Relaxed structures: YTaSi2

Superlattices of YTaSi2 and YTaGe2 were built with (100) interfaces. Each has n planes of Si and then n of Ge, and n was varied. Indices refer to the conventional cell of the ordered crystal (Pmc21). Each stands free: its atoms and lattice relaxed, so the two kinds of layer share one in-plane lattice. The two pure crystals are given unstrained, in the same structure.

YTaSi2 (Pmc21), relaxed in PBE (CP2K):
{"group": "Pmc2_1", "cell": {"a": 3.814, "b": 5.347, "c": 7.023}, "sites": [["Si", "2a", 0, 0.3726, 0.0392], ["Si", "2b", 0.5, 0.1064, 0.9566], ["Ta", "2a", 0, 0.1235, 0.6788], ["Y", "2b", 0.5, 0.3758, 0.3254]]}

YTaSiGe (Pmc21), 1 + 1 superlattice, relaxed in PBEsol (GPAW):
{"group": "Pmc2_1", "cell": {"a": 3.83, "b": 5.365, "c": 6.99}, "sites": [["Ge", "2a", 0, 0.383, 0.4584], ["Si", "2b", 0.5, 0.102, 0.5459], ["Ta", "2a", 0, 0.1182, 0.8213], ["Y", "2b", 0.5, 0.375, 0.1744]]}

YTaSiGe (Pmc21), 1 + 1 superlattice, relaxed in PBE (CP2K):
{"group": "Pmc2_1", "cell": {"a": 3.871, "b": 5.421, "c": 7.068}, "sites": [["Ge", "2a", 0, 0.3827, 0.4582], ["Si", "2b", 0.5, 0.1008, 0.5467], ["Ta", "2a", 0, 0.1172, 0.8208], ["Y", "2b", 0.5, 0.375, 0.1743]]}

YTaSiGe (Pc), 2 + 2 superlattice, relaxed in PBEsol (GPAW):
{"group": "Pc", "cell": {"a": 7.7, "b": 5.336, "c": 7.003, "beta": 90.01}, "sites": [["Ge", "2a", 0.0027, 0.3899, 0.9565], ["Ge", "2a", 0.7479, 0.0967, 0.0457], ["Si", "2a", 0.2525, 0.1061, 0.0434], ["Si", "2a", 0.4967, 0.3791, 0.9598], ["Ta", "2a", 0.0072, 0.1191, 0.3204], ["Ta", "2a", 0.4935, 0.1261, 0.3227], ["Y", "2a", 0.2528, 0.3744, 0.6744], ["Y", "2a", 0.7468, 0.3815, 0.6771]]}

YTaSiGe (Pc), 2 + 2 superlattice, relaxed in PBE (CP2K):
{"group": "Pc", "cell": {"a": 7.791, "b": 5.389, "c": 7.082, "beta": 90.01}, "sites": [["Ge", "2a", 0.0028, 0.3905, 0.9559], ["Ge", "2a", 0.748, 0.0943, 0.0465], ["Si", "2a", 0.2528, 0.1048, 0.0438], ["Si", "2a", 0.4961, 0.3775, 0.9599], ["Ta", "2a", 0.0091, 0.1181, 0.3197], ["Ta", "2a", 0.4922, 0.1261, 0.3222], ["Y", "2a", 0.2534, 0.3747, 0.6745], ["Y", "2a", 0.7457, 0.3833, 0.6777]]}

YTaGe2 (Pmc21), relaxed in PBEsol (GPAW):
{"group": "Pmc2_1", "cell": {"a": 3.92, "b": 5.375, "c": 7.044}, "sites": [["Ge", "2a", 0, 0.3936, 0.0443], ["Ge", "2b", 0.5, 0.0949, 0.9538], ["Ta", "2a", 0, 0.12, 0.679], ["Y", "2b", 0.5, 0.3815, 0.3229]]}

YTaGe2 (Pmc21), relaxed in PBE (CP2K):
{"group": "Pmc2_1", "cell": {"a": 3.976, "b": 5.439, "c": 7.141}, "sites": [["Ge", "2a", 0, 0.3951, 0.0451], ["Ge", "2b", 0.5, 0.0922, 0.9529], ["Ta", "2a", 0, 0.1189, 0.6795], ["Y", "2b", 0.5, 0.3833, 0.3225]]}
